Relaxed structures: MgVGe

In MgVGe, every Mg atom was replaced by Al, Zn or Ag. Each began in the structure of MgVGe, and the atoms and the lattice relaxed within its symmetry.

MgVGe (P4/nmm), relaxed in optPBE-vdW (VASP):
{"group": "P4/nmm", "origin": 2, "cell": {"a": 3.854, "c": 6.832}, "sites": [["Ge", "2c", 0.25, 0.25, 0.2543], ["Mg", "2c", 0.25, 0.25, 0.6594], ["V", "2a", 0.25, 0.75, 0]]}

MgVGe (P4/nmm), relaxed in LDA (VASP):
{"group": "P4/nmm", "origin": 2, "cell": {"a": 3.767, "c": 6.718}, "sites": [["Ge", "2c", 0.25, 0.25, 0.2525], ["Mg", "2c", 0.25, 0.25, 0.6583], ["V", "2a", 0.25, 0.75, 0]]}

MgVGe (P4/nmm), relaxed in r2SCAN+D3(BJ)-ATM (our DFT code):
{"group": "P4/nmm", "origin": 2, "cell": {"a": 3.81, "c": 6.772}, "sites": [["Ge", "2c", 0.25, 0.25, 0.2534], ["Mg", "2c", 0.25, 0.25, 0.659], ["V", "2a", 0.25, 0.75, 0]]}

MgVGe (P4/nmm), relaxed in HSE06 (our DFT code):
{"group": "P4/nmm", "origin": 2, "cell": {"a": 3.81, "c": 6.812}, "sites": [["Ge", "2c", 0.25, 0.25, 0.2509], ["Mg", "2c", 0.25, 0.25, 0.6588], ["V", "2a", 0.25, 0.75, 0]]}

MgVGe (P4/nmm), relaxed in BLYP (SIESTA):
{"group": "P4/nmm", "origin": 2, "cell": {"a": 3.913, "c": 6.891}, "sites": [["Ge", "2c", 0.25, 0.25, 0.2537], ["Mg", "2c", 0.25, 0.25, 0.6594], ["V", "2a", 0.25, 0.75, 0]]}

AlVGe (P4/nmm), relaxed in PBEsol (our DFT code):
{"group": "P4/nmm", "origin": 2, "cell": {"a": 3.836, "c": 6.185}, "sites": [["Al", "2c", 0.25, 0.25, 0.6913], ["Ge", "2c", 0.25, 0.25, 0.2836], ["V", "2a", 0.25, 0.75, 0]]}

AlVGe (P4/nmm), relaxed in optPBE-vdW (VASP):
{"group": "P4/nmm", "origin": 2, "cell": {"a": 3.895, "c": 6.241}, "sites": [["Al", "2c", 0.25, 0.25, 0.6932], ["Ge", "2c", 0.25, 0.25, 0.2858], ["V", "2a", 0.25, 0.75, 0]]}

AlVGe (P4/nmm), relaxed in LDA (VASP):
{"group": "P4/nmm", "origin": 2, "cell": {"a": 3.806, "c": 6.14}, "sites": [["Al", "2c", 0.25, 0.25, 0.6913], ["Ge", "2c", 0.25, 0.25, 0.2831], ["V", "2a", 0.25, 0.75, 0]]}

AlVGe (P4/nmm), relaxed in r2SCAN+D3(BJ)-ATM (our DFT code):
{"group": "P4/nmm", "origin": 2, "cell": {"a": 3.837, "c": 6.185}, "sites": [["Al", "2c", 0.25, 0.25, 0.6908], ["Ge", "2c", 0.25, 0.25, 0.2852], ["V", "2a", 0.25, 0.75, 0]]}

AlVGe (P4/nmm), relaxed in HSE06 (our DFT code):
{"group": "P4/nmm", "origin": 2, "cell": {"a": 3.853, "c": 6.175}, "sites": [["Al", "2c", 0.25, 0.25, 0.6893], ["Ge", "2c", 0.25, 0.25, 0.2829], ["V", "2a", 0.25, 0.75, 0]]}

AlVGe (P4/nmm), relaxed in BLYP (SIESTA):
{"group": "P4/nmm", "origin": 2, "cell": {"a": 3.97, "c": 6.308}, "sites": [["Al", "2c", 0.25, 0.25, 0.6945], ["Ge", "2c", 0.25, 0.25, 0.285], ["V", "2a", 0.25, 0.75, 0]]}

ZnVGe (P4/nmm), relaxed in PBEsol (our DFT code):
{"group": "P4/nmm", "origin": 2, "cell": {"a": 3.732, "c": 6.296}, "sites": [["Ge", "2c", 0.25, 0.25, 0.2881], ["V", "2a", 0.25, 0.75, 0], ["Zn", "2c", 0.25, 0.25, 0.6829]]}

ZnVGe (P4/nmm), relaxed in optPBE-vdW (VASP):
{"group": "P4/nmm", "origin": 2, "cell": {"a": 3.812, "c": 6.394}, "sites": [["Ge", "2c", 0.25, 0.25, 0.2853], ["V", "2a", 0.25, 0.75, 0], ["Zn", "2c", 0.25, 0.25, 0.6822]]}

ZnVGe (P4/nmm), relaxed in LDA (VASP):
{"group": "P4/nmm", "origin": 2, "cell": {"a": 3.695, "c": 6.243}, "sites": [["Ge", "2c", 0.25, 0.25, 0.2892], ["V", "2a", 0.25, 0.75, 0], ["Zn", "2c", 0.25, 0.25, 0.6837]]}

ZnVGe (P4/nmm), relaxed in r2SCAN+D3(BJ)-ATM (our DFT code):
{"group": "P4/nmm", "origin": 2, "cell": {"a": 3.739, "c": 6.314}, "sites": [["Ge", "2c", 0.25, 0.25, 0.2875], ["V", "2a", 0.25, 0.75, 0], ["Zn", "2c", 0.25, 0.25, 0.6816]]}

ZnVGe (P4/nmm), relaxed in HSE06 (our DFT code):
{"group": "P4/nmm", "origin": 2, "cell": {"a": 3.748, "c": 6.374}, "sites": [["Ge", "2c", 0.25, 0.25, 0.2837], ["V", "2a", 0.25, 0.75, 0], ["Zn", "2c", 0.25, 0.25, 0.6791]]}

ZnVGe (P4/nmm), relaxed in BLYP (SIESTA):
{"group": "P4/nmm", "origin": 2, "cell": {"a": 3.863, "c": 6.481}, "sites": [["Ge", "2c", 0.25, 0.25, 0.2859], ["V", "2a", 0.25, 0.75, 0], ["Zn", "2c", 0.25, 0.25, 0.6841]]}

AgVGe (P4/nmm), relaxed in PBEsol (our DFT code):
{"group": "P4/nmm", "origin": 2, "cell": {"a": 3.792, "c": 6.552}, "sites": [["Ag", "2c", 0.25, 0.25, 0.6701], ["Ge", "2c", 0.25, 0.25, 0.2679], ["V", "2a", 0.25, 0.75, 0]]}

AgVGe (P4/nmm), relaxed in optPBE-vdW (VASP):
{"group": "P4/nmm", "origin": 2, "cell": {"a": 3.911, "c": 6.596}, "sites": [["Ag", "2c", 0.25, 0.25, 0.6664], ["Ge", "2c", 0.25, 0.25, 0.2555], ["V", "2a", 0.25, 0.75, 0]]}

AgVGe (P4/nmm), relaxed in LDA (VASP):
{"group": "P4/nmm", "origin": 2, "cell": {"a": 3.749, "c": 6.503}, "sites": [["Ag", "2c", 0.25, 0.25, 0.6719], ["Ge", "2c", 0.25, 0.25, 0.271], ["V", "2a", 0.25, 0.75, 0]]}

AgVGe (P4/nmm), relaxed in r2SCAN+D3(BJ)-ATM (our DFT code):
{"group": "P4/nmm", "origin": 2, "cell": {"a": 3.858, "c": 6.498}, "sites": [["Ag", "2c", 0.25, 0.25, 0.6657], ["Ge", "2c", 0.25, 0.25, 0.2563], ["V", "2a", 0.25, 0.75, 0]]}

AgVGe (P4/nmm), relaxed in HSE06 (our DFT code):
{"group": "P4/nmm", "origin": 2, "cell": {"a": 3.899, "c": 6.494}, "sites": [["Ag", "2c", 0.25, 0.25, 0.6636], ["Ge", "2c", 0.25, 0.25, 0.2465], ["V", "2a", 0.25, 0.75, 0]]}

AgVGe (P4/nmm), relaxed in BLYP (SIESTA):
{"group": "P4/nmm", "origin": 2, "cell": {"a": 4.072, "c": 6.553}, "sites": [["Ag", "2c", 0.25, 0.25, 0.6666], ["Ge", "2c", 0.25, 0.25, 0.2408], ["V", "2a", 0.25, 0.75, 0]]}

AgVGe (P4/nmm), held on the lattice of MgVGe, relaxed in r2SCAN (our DFT code):
{"group": "P4/nmm", "origin": 2, "cell": {"a": 3.828, "c": 6.803}, "sites": [["Ag", "2c", 0.25, 0.25, 0.6658], ["Ge", "2c", 0.25, 0.25, 0.2575], ["V", "2a", 0.25, 0.75, 0]]}

AgVGe (P4/nmm), held on the lattice of MgVGe, relaxed in PBEsol (our DFT code):
{"group": "P4/nmm", "origin": 2, "cell": {"a": 3.807, "c": 6.783}, "sites": [["Ag", "2c", 0.25, 0.25, 0.6706], ["Ge", "2c", 0.25, 0.25, 0.2653], ["V", "2a", 0.25, 0.75, 0]]}

AgVGe (P4/nmm), held on the lattice of MgVGe, relaxed in optPBE-vdW (VASP):
{"group": "P4/nmm", "origin": 2, "cell": {"a": 3.854, "c": 6.832}, "sites": [["Ag", "2c", 0.25, 0.25, 0.6656], ["Ge", "2c", 0.25, 0.25, 0.2594], ["V", "2a", 0.25, 0.75, 0]]}

AgVGe (P4/nmm), held on the lattice of MgVGe, relaxed in LDA (VASP):
{"group": "P4/nmm", "origin": 2, "cell": {"a": 3.767, "c": 6.718}, "sites": [["Ag", "2c", 0.25, 0.25, 0.6727], ["Ge", "2c", 0.25, 0.25, 0.2686], ["V", "2a", 0.25, 0.75, 0]]}

AgVGe (P4/nmm), held on the lattice of MgVGe, relaxed in r2SCAN+D3(BJ)-ATM (our DFT code):
{"group": "P4/nmm", "origin": 2, "cell": {"a": 3.81, "c": 6.772}, "sites": [["Ag", "2c", 0.25, 0.25, 0.6654], ["Ge", "2c", 0.25, 0.25, 0.2598], ["V", "2a", 0.25, 0.75, 0]]}

AgVGe (P4/nmm), held on the lattice of MgVGe, relaxed in HSE06 (our DFT code):
{"group": "P4/nmm", "origin": 2, "cell": {"a": 3.81, "c": 6.81}, "sites": [["Ag", "2c", 0.25, 0.25, 0.6627], ["Ge", "2c", 0.25, 0.25, 0.2532], ["V", "2a", 0.25, 0.75, 0]]}

AgVGe (P4/nmm), held on the lattice of MgVGe, relaxed in BLYP (SIESTA):
{"group": "P4/nmm", "origin": 2, "cell": {"a": 3.913, "c": 6.891}, "sites": [["Ag", "2c", 0.25, 0.25, 0.663], ["Ge", "2c", 0.25, 0.25, 0.2524], ["V", "2a", 0.25, 0.75, 0]]}
